Ir3Pd2 (I4/mmm)

This crystal was built from Ir3Rh2 (I4/mmm) by replacing Rh by Pd.

VASP relaxed the cell in r2SCAN, with PBE PAW potentials (Pd, Ir), a 450 eV cutoff, Gaussian smearing of 0.1 eV. A copy was also relaxed with the machine-learned potential PET-OMat-S.

Computing times, on virtual CPUs of a shared Intel Xeon server
Method | k-points | One run
r2SCAN (VASP) | 13×13×13 | not given
MS-B86bl (VASP) | 13×13×13 | not given
PET-OMat-S | n/a | under 1 s on 1 CPU
PBEsol+DMFT (w2dynamics) | 12×12×12 | 9.3 min on 8 CPUs
One run is the wall time to compute the 5-atom cell from scratch, at fixed geometry with those k-points, plus any analysis of its bands, orbitals and charges, which differs between methods. DMFT's k-points and times are for primitive cells, which can have fewer atoms, and one run covers its bands and all the iterations of its loop.

The density of states is a broadened average over interpolated bands, and can be 20% or more from the value at the Fermi level itself.

Property | Method and value
Formation energy (eV/atom) | r2SCAN gives 0.147, PET-OMat-S gives 0.117
Volume per atom (Å³) | r2SCAN gives 14.53, PET-OMat-S gives 14.76
Bulk modulus (GPa) | PET-OMat-S gives 256
Density of states at E_F (states/eV per atom) | r2SCAN gives 1.34

It has no band gap in r2SCAN, and the states at the Fermi level are mainly Ir d and Pd d. Dynamical mean-field theory (PBEsol+DMFT in w2dynamics; U = 5.1 eV and J = 0.7 eV on Pd d) describes the paramagnet at 600 K. Such results depend on U and J. The paramagnet is a Fermi liquid. It has a mass enhancement of 1.0 and no large unscreened d moment.

At 0 K, PET-OMat-S finds no imaginary vibration in a supercell of 80 atoms. In r2SCAN it is unstable against its elements.

The crystal is tetragonal (I4/mmm). Its primitive cell in fractional coordinates:
a, b, c = 2.736, 2.736, 9.9 Å; α, β, γ = 97.94°, 82.06°, 90°
Pd 0.3998 0.6002 0.2004
Pd 0.6002 0.3998 0.7996
Ir 0 0 0
Ir 0.2031 0.7969 0.5937
Ir 0.7969 0.2031 0.4063